Computed properties of La2TiTe (R-3m)

This crystal was modelled from La2PtSe (R-3m) by replacing Se by Te, then replacing Pt by Ir, then replacing Ir by Ti.

How was it computed?
The geometry is from PBEsol (our DFT code, 420 eV cutoff) under symmetry constraints. Values from the hybrid HSE06 (our DFT code) and the machine-learned potential PET-OMat-S follow a separate relaxation.

Computing times, on virtual CPUs of a shared AMD EPYC server
Method | k-points | One run
PBEsol (our DFT code) | 10×10×10 | 66 s on 1 CPU
v2-sregTM (VASP) | 10×10×10 | not given
r2SCAN (VASP) | 10×10×10 | not given
HSE06 (our DFT code) | 10×10×10 | 89 s on 16 CPUs
PET-OMat-S | n/a | under 1 s on 1 CPU
PBEsol+DMFT (w2dynamics) | 10×10×10 | not given
One run is the wall time to compute the 4-atom cell from scratch, at fixed geometry with those k-points, plus any analysis of its bands, orbitals and charges, which differs between methods. DMFT's k-points and times are for primitive cells, which can have fewer atoms, and one run covers its bands and all the iterations of its loop.

The cell's proportions changed by 24% as it relaxed. A machine-learned potential finds that this structure, once disturbed, distorts and gains at least 195 meV per atom. HSE06 tends to make a metal's bands too wide and its moments too large, so a GGA is often nearer to measurement. Bulk La2TiTe was computed with parallel spins. At its relaxed geometry under PBEsol, the lower of two antiparallel starts ends about 25 meV per magnetic atom lower, so the moment, gap and stability given are not the ground state's.

Where are the atoms?
The crystal is trigonal (R-3m). Its primitive cell in POSCAR format:
La2TiTe
1.0
2.0083 3.4784 0
-2.0083 3.4784 0
0 -2.319 8.8095
Te La Ti
1 2 1
Direct
0.5 0.5 0.5
0.2494 0.2494 0.7483
0.7506 0.7506 0.2517
0 0 0

What does the calculation predict?
Property | Method and value
Formation energy (eV/atom) | PBEsol gives −0.292, PET-OMat-S gives −0.338
Spin moment per atom (μB) | PBEsol gives 0.49, HSE06 gives 0.94
Volume per atom (Å³) | PBEsol gives 30.77, PET-OMat-S gives 32.56
Bulk modulus (GPa) | PBEsol gives 44, PET-OMat-S gives 41

It has no band gap in PBEsol, and the states at the Fermi level are mainly Ti d and La d. It has none in HSE06 either. r2SCAN in the program VASP disagrees on the formation energy, giving −0.525 eV/atom. Dynamical mean-field theory (PBEsol+DMFT in w2dynamics; U = 3.7 eV and J = 0.57 eV on Ti d; a static U of 2 eV on Te p; no 4f states) describes the paramagnet at 600 K. Such results depend on U and J, and some true Mott insulators stay metals. The paramagnet is a metal whose quasiparticles are damped, so its mass enhancement is rough. It has a mass enhancement of 3.0 and unscreened d moments of up to 1.8 μB.

What is known of its stability?
At 0 K, PBEsol finds no imaginary vibration at the zone centre, though PET-OMat-S finds it unstable, with imaginary vibration in a supercell of 64 atoms (down to 58i cm⁻¹).